Relaxed structures: ZrSn2S5Se

In ZrSn2S5Se, every Zr atom was replaced by V, Hf or Pt. Each began in the structure of ZrSn2S5Se, and the atoms and the lattice relaxed within its symmetry.

ZrSn2S5Se (P3m1), relaxed in rVV10 (our DFT code):
{"group": "P3m1", "cell": {"a": 3.749, "c": 17.65}, "sites": [["S", "1a", 0, 0, 0.2462], ["S", "1a", 0, 0, 0.9168], ["S", "1c", "2/3", "1/3", 0.0853], ["S", "1c", "2/3", "1/3", 0.4148], ["S", "1c", "2/3", "1/3", 0.7529], ["Se", "1a", 0, 0, 0.5792], ["Sn", "1b", "1/3", "2/3", 0.001], ["Sn", "1b", "1/3", "2/3", 0.3305], ["Zr", "1b", "1/3", "2/3", 0.6732]]}

ZrSn2S5Se (P3m1), relaxed in BEEF-vdW (VASP) (doubtful: it relaxed to a cell whose proportions differ from the given one's by over 8%):
{"group": "P3m1", "cell": {"a": 3.731, "c": 19.244}, "sites": [["S", "1a", 0, 0, 0.2546], ["S", "1a", 0, 0, 0.923], ["S", "1c", "2/3", "1/3", 0.0762], ["S", "1c", "2/3", "1/3", 0.4078], ["S", "1c", "2/3", "1/3", 0.7463], ["Se", "1a", 0, 0, 0.5877], ["Sn", "1b", "1/3", "2/3", 0.3312], ["Sn", "1b", "1/3", "2/3", 0.9996], ["Zr", "1b", "1/3", "2/3", 0.6736]]}

VSn2S5Se (P3m1), spin-polarized, unstable to distortion according to a learned potential, relaxed in BEEF-vdW (VASP) (doubtful: it relaxed to a cell whose proportions differ from the given one's by over 8%):
{"group": "P3m1", "cell": {"a": 3.624, "c": 19.17}, "sites": [["S", "1a", 0, 0, 0.2552], ["S", "1a", 0, 0, 0.9165], ["S", "1c", "2/3", "1/3", 0.0739], ["S", "1c", "2/3", "1/3", 0.4126], ["S", "1c", "2/3", "1/3", 0.7398], ["Se", "1a", 0, 0, 0.596], ["Sn", "1b", "1/3", "2/3", 0.3339], ["Sn", "1b", "1/3", "2/3", 0.9951], ["V", "1b", "1/3", "2/3", 0.6771]]}

VSn2S5Se (P3m1), spin-polarized, unstable to distortion according to a learned potential, relaxed in r2SCAN+D3(BJ) (our DFT code):
{"group": "P3m1", "cell": {"a": 3.576, "c": 17.776}, "sites": [["S", "1a", 0, 0, 0.2507], ["S", "1a", 0, 0, 0.9105], ["S", "1c", "2/3", "1/3", 0.0783], ["S", "1c", "2/3", "1/3", 0.4185], ["S", "1c", "2/3", "1/3", 0.7451], ["Se", "1a", 0, 0, 0.5906], ["Sn", "1b", "1/3", "2/3", 0.3346], ["Sn", "1b", "1/3", "2/3", 0.9944], ["V", "1b", "1/3", "2/3", 0.6773]]}

VSn2S5Se (P3m1), spin-polarized, unstable to distortion according to a learned potential, relaxed in HSE06+D3(BJ) (our DFT code):
{"group": "P3m1", "cell": {"a": 3.542, "c": 17.13}, "sites": [["S", "1a", 0, 0, 0.2488], ["S", "1a", 0, 0, 0.9084], ["S", "1c", "2/3", "1/3", 0.0813], ["S", "1c", "2/3", "1/3", 0.4218], ["S", "1c", "2/3", "1/3", 0.7472], ["Se", "1a", 0, 0, 0.5881], ["Sn", "1b", "1/3", "2/3", 0.3351], ["Sn", "1b", "1/3", "2/3", 0.9948], ["V", "1b", "1/3", "2/3", 0.6745]]}

HfSn2S5Se (P3m1), relaxed in rVV10 (our DFT code):
{"group": "P3m1", "cell": {"a": 3.737, "c": 17.703}, "sites": [["Hf", "1b", "1/3", "2/3", 0.6731], ["S", "1a", 0, 0, 0.2462], ["S", "1a", 0, 0, 0.9167], ["S", "1c", "2/3", "1/3", 0.0851], ["S", "1c", "2/3", "1/3", 0.4148], ["S", "1c", "2/3", "1/3", 0.7519], ["Se", "1a", 0, 0, 0.5806], ["Sn", "1b", "1/3", "2/3", 0.0009], ["Sn", "1b", "1/3", "2/3", 0.3305]]}

HfSn2S5Se (P3m1), relaxed in BEEF-vdW (VASP) (doubtful: it relaxed to a cell whose proportions differ from the given one's by over 8%):
{"group": "P3m1", "cell": {"a": 3.717, "c": 19.268}, "sites": [["Hf", "1b", "1/3", "2/3", 0.6734], ["S", "1a", 0, 0, 0.2547], ["S", "1a", 0, 0, 0.9227], ["S", "1c", "2/3", "1/3", 0.0761], ["S", "1c", "2/3", "1/3", 0.4081], ["S", "1c", "2/3", "1/3", 0.7453], ["Se", "1a", 0, 0, 0.5889], ["Sn", "1b", "1/3", "2/3", 0.3314], ["Sn", "1b", "1/3", "2/3", 0.9994]]}

HfSn2S5Se (P3m1), relaxed in r2SCAN+D3(BJ) (our DFT code):
{"group": "P3m1", "cell": {"a": 3.67, "c": 17.928}, "sites": [["Hf", "1b", "1/3", "2/3", 0.6729], ["S", "1a", 0, 0, 0.2498], ["S", "1a", 0, 0, 0.9187], ["S", "1c", "2/3", "1/3", 0.0814], ["S", "1c", "2/3", "1/3", 0.4125], ["S", "1c", "2/3", "1/3", 0.7506], ["Se", "1a", 0, 0, 0.5829], ["Sn", "1b", "1/3", "2/3", 0.0001], ["Sn", "1b", "1/3", "2/3", 0.3311]]}

HfSn2S5Se (P3m1), relaxed in HSE06+D3(BJ) (our DFT code):
{"group": "P3m1", "cell": {"a": 3.634, "c": 17.278}, "sites": [["Hf", "1b", "1/3", "2/3", 0.6725], ["S", "1a", 0, 0, 0.2476], ["S", "1a", 0, 0, 0.9166], ["S", "1c", "2/3", "1/3", 0.084], ["S", "1c", "2/3", "1/3", 0.4151], ["S", "1c", "2/3", "1/3", 0.7539], ["Se", "1a", 0, 0, 0.5787], ["Sn", "1b", "1/3", "2/3", 0.0003], ["Sn", "1b", "1/3", "2/3", 0.3313]]}

PtSn2S5Se (P3m1), relaxed in rVV10 (our DFT code):
{"group": "P3m1", "cell": {"a": 3.736, "c": 16.806}, "sites": [["Pt", "1b", "1/3", "2/3", 0.6732], ["S", "1a", 0, 0, 0.2496], ["S", "1a", 0, 0, 0.9022], ["S", "1c", "2/3", "1/3", 0.0799], ["S", "1c", "2/3", "1/3", 0.4276], ["S", "1c", "2/3", "1/3", 0.745], ["Se", "1a", 0, 0, 0.5936], ["Sn", "1b", "1/3", "2/3", 0.3381], ["Sn", "1b", "1/3", "2/3", 0.9908]]}

PtSn2S5Se (P3m1), relaxed in BEEF-vdW (VASP) (doubtful: it relaxed to a cell whose proportions differ from the given one's by over 8%):
{"group": "P3m1", "cell": {"a": 3.702, "c": 18.777}, "sites": [["Pt", "1b", "1/3", "2/3", 0.6726], ["S", "1a", 0, 0, 0.2567], ["S", "1a", 0, 0, 0.9151], ["S", "1c", "2/3", "1/3", 0.0731], ["S", "1c", "2/3", "1/3", 0.4147], ["S", "1c", "2/3", "1/3", 0.7369], ["Se", "1a", 0, 0, 0.6014], ["Sn", "1b", "1/3", "2/3", 0.3355], ["Sn", "1b", "1/3", "2/3", 0.9939]]}

PtSn2S5Se (P3m1), relaxed in r2SCAN+D3(BJ) (our DFT code):
{"group": "P3m1", "cell": {"a": 3.648, "c": 17.254}, "sites": [["Pt", "1b", "1/3", "2/3", 0.6732], ["S", "1a", 0, 0, 0.2524], ["S", "1a", 0, 0, 0.907], ["S", "1c", "2/3", "1/3", 0.0769], ["S", "1c", "2/3", "1/3", 0.4225], ["S", "1c", "2/3", "1/3", 0.7425], ["Se", "1a", 0, 0, 0.5967], ["Sn", "1b", "1/3", "2/3", 0.3372], ["Sn", "1b", "1/3", "2/3", 0.9917]]}

PtSn2S5Se (P3m1), relaxed in HSE06+D3(BJ) (our DFT code):
{"group": "P3m1", "cell": {"a": 3.617, "c": 16.472}, "sites": [["Pt", "1b", "1/3", "2/3", 0.6729], ["S", "1a", 0, 0, 0.2508], ["S", "1a", 0, 0, 0.9025], ["S", "1c", "2/3", "1/3", 0.079], ["S", "1c", "2/3", "1/3", 0.4274], ["S", "1c", "2/3", "1/3", 0.7445], ["Se", "1a", 0, 0, 0.5937], ["Sn", "1b", "1/3", "2/3", 0.3388], ["Sn", "1b", "1/3", "2/3", 0.9904]]}

VSn2S5Se (P3m1), held on the lattice of ZrSn2S5Se, spin-polarized, relaxed in rVV10 (our DFT code):
{"group": "P3m1", "cell": {"a": 3.749, "c": 17.647}, "sites": [["S", "1a", 0, 0, 0.2525], ["S", "1a", 0, 0, 0.9094], ["S", "1c", "2/3", "1/3", 0.0787], ["S", "1c", "2/3", "1/3", 0.422], ["S", "1c", "2/3", "1/3", 0.7403], ["Se", "1a", 0, 0, 0.5898], ["Sn", "1b", "1/3", "2/3", 0.3371], ["Sn", "1b", "1/3", "2/3", 0.994], ["V", "1b", "1/3", "2/3", 0.6762]]}

VSn2S5Se (P3m1), held on the lattice of ZrSn2S5Se, spin-polarized, relaxed in BEEF-vdW (VASP) (doubtful: it relaxed to a cell whose proportions differ from the given one's by over 8%):
{"group": "P3m1", "cell": {"a": 3.731, "c": 19.243}, "sites": [["S", "1a", 0, 0, 0.2572], ["S", "1a", 0, 0, 0.9184], ["S", "1c", "2/3", "1/3", 0.0718], ["S", "1c", "2/3", "1/3", 0.4107], ["S", "1c", "2/3", "1/3", 0.7361], ["Se", "1a", 0, 0, 0.5984], ["Sn", "1b", "1/3", "2/3", 0.3339], ["Sn", "1b", "1/3", "2/3", 0.9951], ["V", "1b", "1/3", "2/3", 0.6783]]}

VSn2S5Se (P3m1), held on the lattice of ZrSn2S5Se, spin-polarized, relaxed in r2SCAN+D3(BJ) (our DFT code):
{"group": "P3m1", "cell": {"a": 3.683, "c": 17.866}, "sites": [["S", "1a", 0, 0, 0.2545], ["S", "1a", 0, 0, 0.9122], ["S", "1c", "2/3", "1/3", 0.0753], ["S", "1c", "2/3", "1/3", 0.4177], ["S", "1c", "2/3", "1/3", 0.7405], ["Se", "1a", 0, 0, 0.5924], ["Sn", "1b", "1/3", "2/3", 0.3361], ["Sn", "1b", "1/3", "2/3", 0.9937], ["V", "1b", "1/3", "2/3", 0.6776]]}

VSn2S5Se (P3m1), held on the lattice of ZrSn2S5Se, spin-polarized, relaxed in HSE06+D3(BJ) (our DFT code):
{"group": "P3m1", "cell": {"a": 3.641, "c": 17.211}, "sites": [["S", "1a", 0, 0, 0.2551], ["S", "1a", 0, 0, 0.9088], ["S", "1c", "2/3", "1/3", 0.0775], ["S", "1c", "2/3", "1/3", 0.4239], ["S", "1c", "2/3", "1/3", 0.7408], ["Se", "1a", 0, 0, 0.5872], ["Sn", "1b", "1/3", "2/3", 0.3394], ["Sn", "1b", "1/3", "2/3", 0.993], ["V", "1b", "1/3", "2/3", 0.6743]]}
